Trigonal Ta6Mn16Si7 from first principles

The starting structure is that of Ta6Fe16Si7 (Fm-3m), with Fe replaced by Mn.

VASP relaxed the atoms and the lattice in PBE, with PBE PAW potentials (Si, Mn_pv, Ta_pv), a 520 eV cutoff, Gaussian smearing of 0.1 eV and 4×4×4 k-points along the computed cell's own vectors. The spins are collinear and spin–orbit coupling is left out, so no moment has an orbital part. An atom's moment is the part within a sphere round it, so the atoms' moments needn't add up to the cell's. In a test, such moments on V to Ni lay typically 0.2 to 0.4 μB from measured ordered moments. In a test, a search of spin orders like the one below ended with antiparallel spins for three in four known antiferromagnets, and with parallel ones for seven in eight ferromagnets.

Computing times, on virtual CPUs of a shared Intel Xeon server
Method | k-points | Work | Runs | Total CPU time
PBE (VASP) | 4×4×4 | 1 cell of 29 atoms, relaxed | 7 | 27 h
A total includes any relaxation, mostly from another method's geometry, and further runs for band edges, spin states, other properties or references, whose cells and meshes can differ.

The relaxed crystal lies within 0.1 Å of the higher symmetry Fm-3m. In a test of crystals so near a higher symmetry, about one in twenty had stopped over 1 meV per atom short of its minimum. The PBE formation energy is against the pure elements, each relaxed by the same method, and has no fitted corrections. In a test on known compounds, such values lay typically 0.05 eV per atom from measured enthalpies, and over 0.18 in one case of ten. It doesn't show whether the crystal is stable against other compounds.

The crystal is trigonal (R-3m). Its 29-atom cell in POSCAR format:
Ta6Mn16Si7
1.0
-0.018 5.6668 5.6668
5.6668 -0.018 5.6668
5.6668 5.6668 -0.018
Si Mn Ta
7 16 6
Direct
0.5 0.5 0.5
0 0.5 0
0.5 0 0
0 0.5 0.5
0.5 0 0.5
0 0 0.5
0.5 0.5 0
0.173 0.173 0.173
0.5206 0.8265 0.8265
0.8265 0.5206 0.8265
0.8265 0.8265 0.5206
0.1735 0.4794 0.1735
0.1735 0.1735 0.4794
0.4794 0.1735 0.1735
0.827 0.827 0.827
0.3783 0.3783 0.3783
0.1378 0.6205 0.6205
0.6205 0.1378 0.6205
0.6205 0.6205 0.1378
0.3795 0.8622 0.3795
0.3795 0.3795 0.8622
0.8622 0.3795 0.3795
0.6217 0.6217 0.6217
0.1969 0.8048 0.1969
0.1952 0.8031 0.8031
0.8048 0.1969 0.1969
0.8031 0.8031 0.1952
0.1969 0.1969 0.8048
0.8031 0.1952 0.8031

Spin moments in μB, in the same order of atoms:
PBE: −0.02 −0.01 −0.01 0.00 0.00 −0.01 0.00 −0.03 0.04 0.04 0.04 0.04 0.04 0.04 −0.03 −1.81 1.32 1.32 1.32 1.32 1.32 1.32 −1.80 −0.08 −0.08 −0.08 −0.08 −0.08 −0.08

Net spin moment of the 29-atom cell: PBE gives 3.77 μB
Formation energy: PBE gives −0.408 eV/atom
Volume: PBE gives 12.61 Å³ per atom

In PBE the state given has antiparallel spins that don't cancel, and no gap or one of under 0.1 eV. Its spins started with sizes of 4 μB on some of the Mn. The crystal was first relaxed from a start with parallel spins, and two other patterns of signs were then tried at that geometry. The lower lay 16 meV per atom of Mn below the first state, so it was relaxed in its turn and is the one given. The first had parallel spins, with a net moment of 7.82 μB for this cell. An order that wasn't tried may lie lower. The relaxation kept the symmetry of the atoms and their starting spins. Any distortions of under 0.02 Å were then averaged out. The crystal started in the space group Fm-3m and ended in R-3m. That change may belong to this one state at 0 K, and need not be seen in a sample.